Relaxed structures: Ta3Sn

In Ta3Sn, every Ta atom was replaced by Hf or W. Each began in the structure of Ta3Sn, and the atoms and the lattice relaxed within its symmetry.

Ta3Sn (Pm-3n), relaxed in SG4 (VASP):
{"group": "Pm-3n", "cell": {"a": 5.267}, "sites": [["Sn", "2a", 0, 0, 0], ["Ta", "6c", 0, 0.5, 0.25]]}

Ta3Sn (Pm-3n), relaxed in r2SCAN+SOC (our DFT code):
{"group": "Pm-3n", "cell": {"a": 5.292}, "sites": [["Sn", "2a", 0, 0, 0], ["Ta", "6c", 0, 0.5, 0.25]]}

Ta3Sn (Pm-3n), relaxed in HSE06 (our DFT code):
{"group": "Pm-3n", "cell": {"a": 5.294}, "sites": [["Sn", "2a", 0, 0, 0], ["Ta", "6c", 0, 0.5, 0.25]]}

Hf3Sn (Pm-3n), relaxed in PBEsol (our DFT code):
{"group": "Pm-3n", "cell": {"a": 5.519}, "sites": [["Hf", "6c", 0, 0.5, 0.25], ["Sn", "2a", 0, 0, 0]]}

Hf3Sn (Pm-3n), relaxed in SG4 (VASP):
{"group": "Pm-3n", "cell": {"a": 5.524}, "sites": [["Hf", "6c", 0, 0.5, 0.25], ["Sn", "2a", 0, 0, 0]]}

Hf3Sn (Pm-3n), relaxed in r2SCAN+SOC (our DFT code):
{"group": "Pm-3n", "cell": {"a": 5.564}, "sites": [["Hf", "6c", 0, 0.5, 0.25], ["Sn", "2a", 0, 0, 0]]}

Hf3Sn (Pm-3n), relaxed in HSE06 (our DFT code):
{"group": "Pm-3n", "cell": {"a": 5.588}, "sites": [["Hf", "6c", 0, 0.5, 0.25], ["Sn", "2a", 0, 0, 0]]}

W3Sn (Pm-3n), relaxed in r2SCAN (our DFT code):
{"group": "Pm-3n", "cell": {"a": 5.111}, "sites": [["Sn", "2a", 0, 0, 0], ["W", "6c", 0, 0.5, 0.25]]}

W3Sn (Pm-3n), relaxed in PBEsol (our DFT code):
{"group": "Pm-3n", "cell": {"a": 5.09}, "sites": [["Sn", "2a", 0, 0, 0], ["W", "6c", 0, 0.5, 0.25]]}

W3Sn (Pm-3n), relaxed in SG4 (VASP):
{"group": "Pm-3n", "cell": {"a": 5.096}, "sites": [["Sn", "2a", 0, 0, 0], ["W", "6c", 0, 0.5, 0.25]]}

W3Sn (Pm-3n), relaxed in r2SCAN+SOC (our DFT code):
{"group": "Pm-3n", "cell": {"a": 5.112}, "sites": [["Sn", "2a", 0, 0, 0], ["W", "6c", 0, 0.5, 0.25]]}

W3Sn (Pm-3n), relaxed in HSE06 (our DFT code):
{"group": "Pm-3n", "cell": {"a": 5.097}, "sites": [["Sn", "2a", 0, 0, 0], ["W", "6c", 0, 0.5, 0.25]]}

Hf3Sn (Pm-3n), held on the lattice of Ta3Sn, relaxed in r2SCAN (our DFT code):
{"group": "Pm-3n", "cell": {"a": 5.293}, "sites": [["Hf", "6c", 0, 0.5, 0.25], ["Sn", "2a", 0, 0, 0]]}

Hf3Sn (Pm-3n), held on the lattice of Ta3Sn, relaxed in PBEsol (our DFT code):
{"group": "Pm-3n", "cell": {"a": 5.26}, "sites": [["Hf", "6c", 0, 0.5, 0.25], ["Sn", "2a", 0, 0, 0]]}

Hf3Sn (Pm-3n), held on the lattice of Ta3Sn, relaxed in SG4 (VASP):
{"group": "Pm-3n", "cell": {"a": 5.267}, "sites": [["Hf", "6c", 0, 0.5, 0.25], ["Sn", "2a", 0, 0, 0]]}

Hf3Sn (Pm-3n), held on the lattice of Ta3Sn, relaxed in r2SCAN+SOC (our DFT code):
{"group": "Pm-3n", "cell": {"a": 5.292}, "sites": [["Hf", "6c", 0, 0.5, 0.25], ["Sn", "2a", 0, 0, 0]]}

Hf3Sn (Pm-3n), held on the lattice of Ta3Sn, relaxed in HSE06 (our DFT code):
{"group": "Pm-3n", "cell": {"a": 5.294}, "sites": [["Hf", "6c", 0, 0.5, 0.25], ["Sn", "2a", 0, 0, 0]]}
